Relaxed structures: YIn2N3

Films of YIn2N3 with (010) faces were cut to different thicknesses. Each has the bulk's composition, and bare surfaces. The in-plane lattice was held at the bulk's, and all atoms relaxed.

YIn2N3 (Immm), relaxed in rev-vdW-DF2 (CP2K):
{"group": "Immm", "cell": {"a": 3.387, "b": 4.846, "c": 9.953}, "sites": [["In", "4i", 0, 0, 0.1682], ["N", "2b", 0, 0.5, 0.5], ["N", "4j", 0, 0.5, 0.1698], ["Y", "2c", 0, 0, 0.5]]}

The (010) surface of YIn2N3 (Immm), 4.8 Å film, relaxed in PBEsol (GPAW):
12
Lattice="9.8192 0 0 0 3.3412 0 0 0 15.3992" pbc="T T F"
N 1.678 0 6.475
N 8.141 0 6.475
Y 0 1.671 6.489
N 4.91 0 6.603
In 3.267 1.671 6.586
In 6.552 1.671 6.586
In 1.642 0 8.814
In 8.177 0 8.814
N 0 1.671 8.797
Y 4.91 0 8.911
N 3.231 1.671 8.924
N 6.588 1.671 8.924

The (010) surface of YIn2N3 (Immm), 4.8 Å film, relaxed in rev-vdW-DF2 (CP2K):
12
Lattice="9.954 0 0 0 3.3876 0 0 0 15.3992" pbc="T T F"
N 1.685 0 6.471
N 8.269 0 6.471
Y 0 1.694 6.479
N 4.977 0 6.594
In 3.304 1.694 6.55
In 6.65 1.694 6.55
In 1.673 0 8.849
In 8.281 0 8.849
N 0 1.694 8.805
Y 4.977 0 8.92
N 3.292 1.694 8.928
N 6.662 1.694 8.928

The (010) surface of YIn2N3 (Immm), 7.2 Å film, relaxed in PBEsol (GPAW):
18
Lattice="9.8192 0 0 0 3.3412 0 0 0 17.7984" pbc="T T F"
N 1.676 0 6.537
N 4.91 0 6.494
N 8.144 0 6.537
In 3.276 1.671 6.535
In 6.543 1.671 6.535
Y 0 1.671 6.597
In 1.685 0 8.899
Y 4.91 0 8.899
In 8.134 0 8.899
N 0 1.671 8.899
N 3.256 1.671 8.899
N 6.563 1.671 8.899
Y 0 1.671 11.201
N 1.676 0 11.262
N 4.91 0 11.305
N 8.144 0 11.262
In 3.276 1.671 11.263
In 6.543 1.671 11.263

The (010) surface of YIn2N3 (Immm), 7.2 Å film, relaxed in rev-vdW-DF2 (CP2K):
18
Lattice="9.954 0 0 0 3.3876 0 0 0 17.7984" pbc="T T F"
N 1.683 0 6.508
N 4.977 0 6.479
N 8.271 0 6.508
In 3.315 1.694 6.486
In 6.639 1.694 6.486
Y 0 1.694 6.577
In 1.716 0 8.899
Y 4.977 0 8.899
In 8.238 0 8.899
N 0 1.694 8.899
N 3.311 1.694 8.899
N 6.643 1.694 8.899
Y 0 1.694 11.221
N 1.683 0 11.29
N 4.977 0 11.32
N 8.271 0 11.29
In 3.315 1.694 11.312
In 6.639 1.694 11.312

The (010) surface of YIn2N3 (Immm), 9.6 Å film, relaxed in PBEsol (GPAW):
24
Lattice="9.8192 0 0 0 3.3412 0 0 0 20.1976" pbc="T T F"
N 1.685 0 6.521
N 4.91 0 6.545
N 8.134 0 6.521
Y 0 1.671 6.555
In 3.281 1.671 6.555
In 6.538 1.671 6.555
N 0 1.671 8.844
In 1.668 0 8.875
In 8.152 0 8.875
N 3.245 1.671 8.935
N 6.574 1.671 8.935
Y 4.91 0 8.95
Y 0 1.671 11.247
N 1.664 0 11.263
N 8.155 0 11.263
In 3.242 1.671 11.323
In 6.577 1.671 11.323
N 4.91 0 11.354
In 1.628 0 13.643
Y 4.91 0 13.642
In 8.191 0 13.643
N 0 1.671 13.653
N 3.225 1.671 13.677
N 6.595 1.671 13.677

The (010) surface of YIn2N3 (Immm), 9.6 Å film, relaxed in rev-vdW-DF2 (CP2K):
24
Lattice="9.954 0 0 0 3.3876 0 0 0 20.1976" pbc="T T F"
N 1.692 0 6.482
N 4.977 0 6.514
N 8.262 0 6.482
Y 0 1.694 6.525
In 3.321 1.694 6.492
In 6.633 1.694 6.492
N 0 1.694 8.834
In 1.696 0 8.863
Y 4.977 0 8.939
In 8.258 0 8.863
N 3.302 1.694 8.916
N 6.652 1.694 8.916
N 1.675 0 11.282
N 8.279 0 11.282
Y 0 1.694 11.259
In 3.281 1.694 11.334
In 6.673 1.694 11.334
N 4.977 0 11.363
In 1.656 0 13.705
Y 4.977 0 13.673
In 8.297 0 13.705
N 0 1.694 13.684
N 3.285 1.694 13.716
N 6.669 1.694 13.716
